MoRhCo2 (P3m1)

The starting structure is that of RhCo3 (P-6m2), with 1/3 of the Co replaced by Mo in one ordered arrangement.

PBEsol: plane-wave DFT (VASP), gave the structure
SevenNet-0: machine-learned potential, relaxed for itself
MS2: meta-GGA DFT (VASP), at the PBEsol geometry

Computing times, on virtual CPUs of a shared server
Method | k-points | One run
PBEsol (VASP) | 15×15×4 | 4.9 min on 1 CPU
MS2 (VASP) | 15×15×4 | 14 min on 2 CPUs
SevenNet-0 | n/a | under 1 s on 1 CPU
One run is the wall time to compute the 4-atom cell from scratch, at fixed geometry with those k-points, plus any analysis of its bands, orbitals and charges, which differs between methods.

The plasma energy is the unscreened one, from the bands' slopes on the Fermi surface, which was sampled on a fine grid of its own, and not on the k-mesh. It is not the plasmon's energy, which is shifted by transitions between bands. Among metals that have been measured, Drude fits to optical data mostly come within 10% of such values for simple and noble metals. They are up to about 40% lower for transition metals and their compounds, and lower still for strongly correlated ones. The mean over directions is a root mean square. Bulk MoRhCo2 was computed with parallel spins. At its relaxed geometry under PBEsol, the lower of two antiparallel starts ends within 15 meV per magnetic atom, so the true order is left open.

The crystal is trigonal (P3m1). Its primitive cell in extended XYZ format, in Å:
4
Lattice="2.652 0 0 -1.326 2.2967 0 0 0 8.2273" pbc="T T T"
Co 1.326 0.766 8.133
Co 0 1.531 6.265
Mo 0 1.531 1.99
Rh 1.326 0.766 4.181

At 0 K, SevenNet-0 finds no imaginary vibration in a supercell of 64 atoms. In PBEsol it is unstable against its elements.

Formation energy (eV/atom): PBEsol gives 0.094, SevenNet-0 gives 0.056
Spin moment per atom (μB): PBEsol gives 0.65, MS2 gives 0.85
Volume per atom (Å³): PBEsol gives 12.53, SevenNet-0 gives 13.06
Drude plasma energy (mean over directions), in eV: PBEsol gives 5.64

It has no band gap in PBEsol, and the states at the Fermi level are mainly Co d.